Relaxed structures: Sr2Pd3Ag4

In Sr2Pd3Ag4, every Pd atom was replaced by Co, Ni, Pt or Au. Each began in the structure of Sr2Pd3Ag4, and the atoms and the lattice relaxed within its symmetry.

Sr2Pd3Ag4 (Fmmm), unstable to distortion according to a learned potential, relaxed in HSE06:
{"group": "Fmmm", "cell": {"a": 5.5, "b": 9.654, "c": 14.123}, "sites": [["Ag", "16m", 0, 0.1681, 0.1677], ["Pd", "4a", 0, 0, 0], ["Pd", "8e", 0.25, 0.25, 0], ["Sr", "8i", 0, 0, 0.3771]]}

Sr2Co3Ag4 (Fmmm), spin-polarized, not the ground state, unstable to distortion according to a learned potential, relaxed in HSE06 (doubtful):
{"group": "Fmmm", "cell": {"a": 5.374, "b": 9.469, "c": 14.607}, "sites": [["Ag", "16m", 0, 0.1728, 0.1635], ["Co", "4a", 0, 0, 0], ["Co", "8e", 0.25, 0.25, 0], ["Sr", "8i", 0, 0, 0.3673]]}

Sr2Ni3Ag4 (Fmmm), unstable to distortion according to a learned potential, relaxed in HSE06:
{"group": "Fmmm", "cell": {"a": 5.302, "b": 9.307, "c": 13.77}, "sites": [["Ag", "16m", 0, 0.1693, 0.1619], ["Ni", "4a", 0, 0, 0], ["Ni", "8e", 0.25, 0.25, 0], ["Sr", "8i", 0, 0, 0.378]]}

Sr2Pt3Ag4 (Fmmm), unstable to distortion according to a learned potential, relaxed in HSE06:
{"group": "Fmmm", "cell": {"a": 5.458, "b": 9.527, "c": 14.224}, "sites": [["Ag", "16m", 0, 0.167, 0.1694], ["Pt", "4a", 0, 0, 0], ["Pt", "8e", 0.25, 0.25, 0], ["Sr", "8i", 0, 0, 0.3793]]}

Sr2Au3Ag4 (Fmmm), unstable to distortion according to a learned potential, relaxed in HSE06:
{"group": "Fmmm", "cell": {"a": 5.579, "b": 9.793, "c": 14.619}, "sites": [["Ag", "16m", 0, 0.1688, 0.1716], ["Au", "4a", 0, 0, 0], ["Au", "8e", 0.25, 0.25, 0], ["Sr", "8i", 0, 0, 0.3693]]}

Sr2Au3Ag4 (Fmmm), held on the lattice of Sr2Pd3Ag4, relaxed in PBEsol:
{"group": "Fmmm", "cell": {"a": 5.4, "b": 9.497, "c": 13.826}, "sites": [["Ag", "16m", 0, 0.1643, 0.1738], ["Au", "4a", 0, 0, 0], ["Au", "8e", 0.25, 0.25, 0], ["Sr", "8i", 0, 0, 0.3689]]}

Sr2Au3Ag4 (Fmmm), held on the lattice of Sr2Pd3Ag4, relaxed in HSE06:
{"group": "Fmmm", "cell": {"a": 5.5, "b": 9.654, "c": 14.124}, "sites": [["Ag", "16m", 0, 0.1655, 0.1731], ["Au", "4a", 0, 0, 0], ["Au", "8e", 0.25, 0.25, 0], ["Sr", "8i", 0, 0, 0.3692]]}
